Relaxed structures: BaNi2As2

The amount of P in BaNi2As2 was varied, by putting it in place of one As atom in cells of 25 and 10 atoms. In each cell the atoms and the lattice relaxed.

BaNi2As2 (I4/mmm), relaxed in PBE (SIESTA):
{"group": "I4/mmm", "cell": {"a": 4.175, "c": 11.748}, "sites": [["As", "4e", 0, 0, 0.3487], ["Ba", "2a", 0, 0, 0], ["Ni", "4d", 0, 0.5, 0.25]]}

P substituting for As in BaNi2As2 (I4/mmm), 10% P, relaxed in PBEsol (VASP):
{"group": "I4", "cell": {"a": 9.117, "c": 11.523}, "sites": [["As", "2a", 0, 0, 0.562], ["As", "8c", 0.1078, 0.7003, 0.043], ["As", "8c", 0.1091, 0.6993, 0.3565], ["Ba", "2a", 0, 0, 0.1997], ["Ba", "8c", 0.1019, 0.6963, 0.7009], ["Ni", "4b", 0, 0.5, 0.4502], ["Ni", "8c", 0.0859, 0.1876, 0.946], ["Ni", "8c", 0.0874, 0.1926, 0.451], ["P", "2a", 0, 0, 0.8484]]}

P substituting for As in BaNi2As2 (I4/mmm), 10% P, relaxed in PBE (SIESTA):
{"group": "I4", "cell": {"a": 9.318, "c": 11.699}, "sites": [["As", "2a", 0, 0, 0.5559], ["As", "8c", 0.104, 0.7002, 0.0465], ["As", "8c", 0.1067, 0.699, 0.3535], ["Ba", "2a", 0, 0, 0.2008], ["Ba", "8c", 0.1002, 0.6995, 0.7007], ["Ni", "4b", 0, 0.5, 0.4501], ["Ni", "8c", 0.0897, 0.1883, 0.9466], ["Ni", "8c", 0.092, 0.1968, 0.4502], ["P", "2a", 0, 0, 0.8532]]}

P substituting for As in BaNi2As2 (I4/mmm), 25% P, relaxed in PBEsol (VASP):
10
Lattice="0 0 -5.6012 -5.8501 0 0 2.9251 5.7865 0" pbc="T T T"
Ni -1.335 2.927 -4.234
Ni 1.335 2.927 -4.234
Ba -2.925 0.018 -2.801
As 0 1.665 -2.801
As -2.925 3.909 -2.801
Ni -1.335 2.927 -1.367
Ni 1.335 2.927 -1.367
As -2.925 1.889 0
P 0 4.025 0
Ba -2.925 5.72 0

P substituting for As in BaNi2As2 (I4/mmm), 25% P, relaxed in PBE (SIESTA):
10
Lattice="0 0 -5.7953 -5.9353 0 0 2.9676 5.8399 0" pbc="T T T"
Ni -1.372 2.957 -4.395
Ni 1.372 2.957 -4.395
Ba -2.968 0.006 -2.898
As 0 1.702 -2.898
As -2.968 3.986 -2.898
Ni -1.372 2.957 -1.4
Ni 1.372 2.957 -1.4
As -2.968 1.853 0
P 0 4.039 0
Ba -2.968 5.787 0
